Relaxed structures: La4Ag3Zn

In La4Ag3Zn at 8 GPa, every Ag atom was replaced by Cu, Au or Hg. Each began in the structure of La4Ag3Zn, and the atoms and the lattice relaxed at 8 GPa within its symmetry.

La4Ag3Zn (P4/mmm), at 8 GPa, relaxed in PBEsol (our DFT code):
{"group": "P4/mmm", "cell": {"a": 3.658, "c": 13.904}, "sites": [["Ag", "1c", 0.5, 0.5, 0], ["Ag", "2h", 0.5, 0.5, 0.2548], ["La", "2g", 0, 0, 0.1247], ["La", "2g", 0, 0, 0.3828], ["Zn", "1d", 0.5, 0.5, 0.5]]}

La4Ag3Zn (P4/mmm), at 8 GPa, relaxed in AM05 (VASP):
{"group": "P4/mmm", "cell": {"a": 3.649, "c": 13.994}, "sites": [["Ag", "1c", 0.5, 0.5, 0], ["Ag", "2h", 0.5, 0.5, 0.2548], ["La", "2g", 0, 0, 0.1249], ["La", "2g", 0, 0, 0.3828], ["Zn", "1d", 0.5, 0.5, 0.5]]}

La4Ag3Zn (P4/mmm), at 8 GPa, relaxed in MS-PBEl (VASP):
{"group": "P4/mmm", "cell": {"a": 3.645, "c": 14.51}, "sites": [["Ag", "1c", 0.5, 0.5, 0], ["Ag", "2h", 0.5, 0.5, 0.2548], ["La", "2g", 0, 0, 0.1267], ["La", "2g", 0, 0, 0.3826], ["Zn", "1d", 0.5, 0.5, 0.5]]}

La4Ag3Zn (P4/mmm), at 8 GPa, relaxed in r2SCAN+SOC (our DFT code):
{"group": "P4/mmm", "cell": {"a": 3.666, "c": 14.485}, "sites": [["Ag", "1c", 0.5, 0.5, 0], ["Ag", "2h", 0.5, 0.5, 0.2547], ["La", "2g", 0, 0, 0.1268], ["La", "2g", 0, 0, 0.3832], ["Zn", "1d", 0.5, 0.5, 0.5]]}

La4Ag3Zn (P4/mmm), at 8 GPa, relaxed in HSE06 (our DFT code):
{"group": "P4/mmm", "cell": {"a": 3.685, "c": 14.564}, "sites": [["Ag", "1c", 0.5, 0.5, 0], ["Ag", "2h", 0.5, 0.5, 0.254], ["La", "2g", 0, 0, 0.1269], ["La", "2g", 0, 0, 0.3815], ["Zn", "1d", 0.5, 0.5, 0.5]]}

La4Ag3Zn (P4/mmm), at 8 GPa, relaxed in WC (SIESTA):
{"group": "P4/mmm", "cell": {"a": 3.638, "c": 13.958}, "sites": [["Ag", "1c", 0.5, 0.5, 0], ["Ag", "2h", 0.5, 0.5, 0.2543], ["La", "2g", 0, 0, 0.1256], ["La", "2g", 0, 0, 0.3817], ["Zn", "1d", 0.5, 0.5, 0.5]]}

La4Cu3Zn (P4/mmm), at 8 GPa, relaxed in r2SCAN (our DFT code):
{"group": "P4/mmm", "cell": {"a": 3.536, "c": 14.119}, "sites": [["Cu", "1c", 0.5, 0.5, 0], ["Cu", "2h", 0.5, 0.5, 0.2466], ["La", "2g", 0, 0, 0.1233], ["La", "2g", 0, 0, 0.3688], ["Zn", "1d", 0.5, 0.5, 0.5]]}

La4Cu3Zn (P4/mmm), at 8 GPa, relaxed in PBEsol (our DFT code):
{"group": "P4/mmm", "cell": {"a": 3.494, "c": 13.838}, "sites": [["Cu", "1c", 0.5, 0.5, 0], ["Cu", "2h", 0.5, 0.5, 0.2465], ["La", "2g", 0, 0, 0.1233], ["La", "2g", 0, 0, 0.3686], ["Zn", "1d", 0.5, 0.5, 0.5]]}

La4Cu3Zn (P4/mmm), at 8 GPa, relaxed in MS-PBEl (VASP):
{"group": "P4/mmm", "cell": {"a": 3.517, "c": 14.078}, "sites": [["Cu", "1c", 0.5, 0.5, 0], ["Cu", "2h", 0.5, 0.5, 0.2457], ["La", "2g", 0, 0, 0.1231], ["La", "2g", 0, 0, 0.3682], ["Zn", "1d", 0.5, 0.5, 0.5]]}

La4Cu3Zn (P4/mmm), at 8 GPa, relaxed in r2SCAN+SOC (our DFT code):
{"group": "P4/mmm", "cell": {"a": 3.536, "c": 14.119}, "sites": [["Cu", "1c", 0.5, 0.5, 0], ["Cu", "2h", 0.5, 0.5, 0.2466], ["La", "2g", 0, 0, 0.1233], ["La", "2g", 0, 0, 0.3688], ["Zn", "1d", 0.5, 0.5, 0.5]]}

La4Cu3Zn (P4/mmm), at 8 GPa, relaxed in HSE06 (our DFT code):
{"group": "P4/mmm", "cell": {"a": 3.566, "c": 14.179}, "sites": [["Cu", "1c", 0.5, 0.5, 0], ["Cu", "2h", 0.5, 0.5, 0.2473], ["La", "2g", 0, 0, 0.1243], ["La", "2g", 0, 0, 0.3708], ["Zn", "1d", 0.5, 0.5, 0.5]]}

La4Cu3Zn (P4/mmm), at 8 GPa, relaxed in WC (SIESTA):
{"group": "P4/mmm", "cell": {"a": 3.469, "c": 13.817}, "sites": [["Cu", "1c", 0.5, 0.5, 0], ["Cu", "2h", 0.5, 0.5, 0.2441], ["La", "2g", 0, 0, 0.1227], ["La", "2g", 0, 0, 0.3677], ["Zn", "1d", 0.5, 0.5, 0.5]]}

La4Au3Zn (P4/mmm), at 8 GPa, relaxed in r2SCAN (our DFT code):
{"group": "P4/mmm", "cell": {"a": 3.668, "c": 14.36}, "sites": [["Au", "1c", 0.5, 0.5, 0], ["Au", "2h", 0.5, 0.5, 0.2549], ["La", "2g", 0, 0, 0.126], ["La", "2g", 0, 0, 0.3802], ["Zn", "1d", 0.5, 0.5, 0.5]]}

La4Au3Zn (P4/mmm), at 8 GPa, relaxed in PBEsol (our DFT code):
{"group": "P4/mmm", "cell": {"a": 3.629, "c": 14.072}, "sites": [["Au", "1c", 0.5, 0.5, 0], ["Au", "2h", 0.5, 0.5, 0.2557], ["La", "2g", 0, 0, 0.1256], ["La", "2g", 0, 0, 0.38], ["Zn", "1d", 0.5, 0.5, 0.5]]}

La4Au3Zn (P4/mmm), at 8 GPa, relaxed in MS-PBEl (VASP):
{"group": "P4/mmm", "cell": {"a": 3.648, "c": 14.31}, "sites": [["Au", "1c", 0.5, 0.5, 0], ["Au", "2h", 0.5, 0.5, 0.255], ["La", "2g", 0, 0, 0.1258], ["La", "2g", 0, 0, 0.3787], ["Zn", "1d", 0.5, 0.5, 0.5]]}

La4Au3Zn (P4/mmm), at 8 GPa, relaxed in r2SCAN+SOC (our DFT code):
{"group": "P4/mmm", "cell": {"a": 3.666, "c": 14.331}, "sites": [["Au", "1c", 0.5, 0.5, 0], ["Au", "2h", 0.5, 0.5, 0.2551], ["La", "2g", 0, 0, 0.1261], ["La", "2g", 0, 0, 0.3796], ["Zn", "1d", 0.5, 0.5, 0.5]]}

La4Au3Zn (P4/mmm), at 8 GPa, relaxed in HSE06 (our DFT code):
{"group": "P4/mmm", "cell": {"a": 3.669, "c": 14.489}, "sites": [["Au", "1c", 0.5, 0.5, 0], ["Au", "2h", 0.5, 0.5, 0.254], ["La", "2g", 0, 0, 0.1267], ["La", "2g", 0, 0, 0.3783], ["Zn", "1d", 0.5, 0.5, 0.5]]}

La4Au3Zn (P4/mmm), at 8 GPa, relaxed in WC (SIESTA):
{"group": "P4/mmm", "cell": {"a": 3.615, "c": 14.009}, "sites": [["Au", "1c", 0.5, 0.5, 0], ["Au", "2h", 0.5, 0.5, 0.2542], ["La", "2g", 0, 0, 0.1256], ["La", "2g", 0, 0, 0.3794], ["Zn", "1d", 0.5, 0.5, 0.5]]}

La4Hg3Zn (P4/mmm), at 8 GPa, relaxed in r2SCAN (our DFT code):
{"group": "P4/mmm", "cell": {"a": 3.711, "c": 14.841}, "sites": [["Hg", "1c", 0.5, 0.5, 0], ["Hg", "2h", 0.5, 0.5, 0.2598], ["La", "2g", 0, 0, 0.1287], ["La", "2g", 0, 0, 0.3903], ["Zn", "1d", 0.5, 0.5, 0.5]]}

La4Hg3Zn (P4/mmm), at 8 GPa, relaxed in PBEsol (our DFT code):
{"group": "P4/mmm", "cell": {"a": 3.659, "c": 14.652}, "sites": [["Hg", "1c", 0.5, 0.5, 0], ["Hg", "2h", 0.5, 0.5, 0.26], ["La", "2g", 0, 0, 0.1289], ["La", "2g", 0, 0, 0.3895], ["Zn", "1d", 0.5, 0.5, 0.5]]}

La4Hg3Zn (P4/mmm), at 8 GPa, relaxed in AM05 (VASP):
{"group": "P4/mmm", "cell": {"a": 3.664, "c": 14.655}, "sites": [["Hg", "1c", 0.5, 0.5, 0], ["Hg", "2h", 0.5, 0.5, 0.2599], ["La", "2g", 0, 0, 0.1288], ["La", "2g", 0, 0, 0.3895], ["Zn", "1d", 0.5, 0.5, 0.5]]}

La4Hg3Zn (P4/mmm), at 8 GPa, relaxed in MS-PBEl (VASP):
{"group": "P4/mmm", "cell": {"a": 3.701, "c": 14.756}, "sites": [["Hg", "1c", 0.5, 0.5, 0], ["Hg", "2h", 0.5, 0.5, 0.2598], ["La", "2g", 0, 0, 0.1287], ["La", "2g", 0, 0, 0.3898], ["Zn", "1d", 0.5, 0.5, 0.5]]}

La4Hg3Zn (P4/mmm), at 8 GPa, relaxed in r2SCAN+SOC (our DFT code):
{"group": "P4/mmm", "cell": {"a": 3.711, "c": 14.77}, "sites": [["Hg", "1c", 0.5, 0.5, 0], ["Hg", "2h", 0.5, 0.5, 0.2598], ["La", "2g", 0, 0, 0.1285], ["La", "2g", 0, 0, 0.3895], ["Zn", "1d", 0.5, 0.5, 0.5]]}

La4Hg3Zn (P4/mmm), at 8 GPa, relaxed in HSE06 (our DFT code):
{"group": "P4/mmm", "cell": {"a": 3.726, "c": 14.853}, "sites": [["Hg", "1c", 0.5, 0.5, 0], ["Hg", "2h", 0.5, 0.5, 0.259], ["La", "2g", 0, 0, 0.1277], ["La", "2g", 0, 0, 0.3889], ["Zn", "1d", 0.5, 0.5, 0.5]]}

La4Hg3Zn (P4/mmm), at 8 GPa, relaxed in WC (SIESTA):
{"group": "P4/mmm", "cell": {"a": 3.617, "c": 14.768}, "sites": [["Hg", "1c", 0.5, 0.5, 0], ["Hg", "2h", 0.5, 0.5, 0.2592], ["La", "2g", 0, 0, 0.1286], ["La", "2g", 0, 0, 0.387], ["Zn", "1d", 0.5, 0.5, 0.5]]}
